Relaxed structures: GeSi3O8

The amount of Sb in GeSi3O8 was varied, by putting it in place of one Si atom (site 2 of 2) in cells of 48 and 24 atoms. In each cell the atoms and the lattice relaxed.

Sb substituting for Si (site 2 of 2) in GeSi3O8 (Cmmm), 8.33% Sb, relaxed in PBEsol (Quantum ESPRESSO):
{"group": "Fmmm", "cell": {"a": 11.114, "b": 12.105, "c": 12.265}, "sites": [["Ge", "8f", 0.25, 0.25, 0.25], ["Ge", "8g", 0.2429, 0, 0], ["O", "8i", 0, 0, 0.1466], ["O", "8i", 0, 0, 0.3309], ["O", "16j", 0.25, 0.25, 0.0939], ["O", "16m", 0, 0.2462, 0.4047], ["O", "16n", 0.2496, 0, 0.3422], ["O", "16o", 0.1169, 0.0994, 0], ["O", "16o", 0.1388, 0.1069, 0.5], ["O", "32p", 0.119, 0.1514, 0.2472], ["Sb", "4b", 0, 0, 0.5], ["Si", "4a", 0, 0, 0], ["Si", "8c", 0, 0.25, 0.25], ["Si", "16n", 0.1239, 0, 0.2433], ["Si", "16o", 0.125, 0.2477, 0]]}

Sb substituting for Si (site 2 of 2) in GeSi3O8 (Cmmm), 16.7% Sb, relaxed in PBEsol (Quantum ESPRESSO):
{"group": "Immm", "cell": {"a": 6.132, "b": 6.245, "c": 11.255}, "sites": [["Ge", "4i", 0, 0, 0.2424], ["O", "4g", 0, 0.3127, 0], ["O", "4h", 0, 0.3259, 0.5], ["O", "8l", 0, 0.3142, 0.2549], ["O", "8m", 0.1949, 0, 0.1161], ["O", "8m", 0.2144, 0, 0.3611], ["Sb", "2c", 0, 0, 0.5], ["Si", "2a", 0, 0, 0], ["Si", "4j", 0, 0.5, 0.128], ["Si", "4j", 0, 0.5, 0.375]]}
